Crystal record: Ca2MgTeS2 (C2/c)

This crystal was modelled from Ca2MgS3 (Immm) by replacing 33.3% of the S by Te in an ordered pattern.

How was it computed?
r2SCAN: meta-GGA DFT, gave the structure
HSE06: hybrid DFT, relaxed for itself
PBEsol: plane-wave DFT, relaxed for itself

Computing times, on virtual CPUs of a shared AMD EPYC server
Method | k-points | One run
r2SCAN | 5×5×4 | 76 s on 1 CPU
PBEsol | 5×5×4 | 44 s on 1 CPU
r2SCAN+D3(BJ)-ATM | 5×5×4 | 38 s on 1 CPU
HSE06 | 3×3×3 | 49 s on 2 CPUs
One run is the wall time to compute the 12-atom cell from scratch, at fixed geometry with those k-points, plus any analysis of its bands, orbitals and charges, which differs between methods. Semilocal runs correct the energies, forces and stresses of HSE06 for a coarse k-mesh, and a single run's time leaves them out.

A machine-learned potential finds that this structure, once disturbed, distorts and gains at least 10 meV per atom. Spin-orbit coupling is left out of the properties listed below, though the crystal holds Te. The formation energy's elemental references include the S8 molecule. The HSE06 k-mesh is coarse, which can put its gap about 0.05 eV off.

Where are the atoms?
The crystal is monoclinic (C2/c). Its primitive cell in extended XYZ format, in Å:
12
Lattice="-2.0402 -2.9499 -6.1349 2.0402 2.9499 -6.1349 4.0501 -5.8787 0" pbc="T T T"
Mg 0 0 0
Mg 2.025 -2.939 -6.135
S 2.017 -5.884 -6.167
S 2.033 0.005 -6.103
S -0.008 -2.945 -4.178
S 4.058 -2.934 -8.091
Te 4.058 -2.934 -4.211
Te -0.008 -2.945 -8.059
Ca 1.947 -3.114 -1.929
Ca 4.129 -5.704 -8.064
Ca -0.078 -0.175 -4.206
Ca 2.103 -2.764 -10.34

What is known of its stability?
At 0 K, r2SCAN finds it unstable, with imaginary vibration at the zone centre (down to 133i cm⁻¹).

What does the calculation predict?
Band gap (eV): r2SCAN gives 2.60, HSE06 gives 3.10, PBEsol gives 1.98
Formation energy (eV/atom): r2SCAN gives −1.925, HSE06 gives −1.817, PBEsol gives −1.700
Volume per atom (Å³): r2SCAN gives 24.48, HSE06 gives 24.44, PBEsol gives 23.74
Bulk modulus (GPa): HSE06 gives 53, PBEsol gives 54

In r2SCAN the gap is indirect; the valence edge is mainly Te p and S p; the conduction edge is mainly Ca d.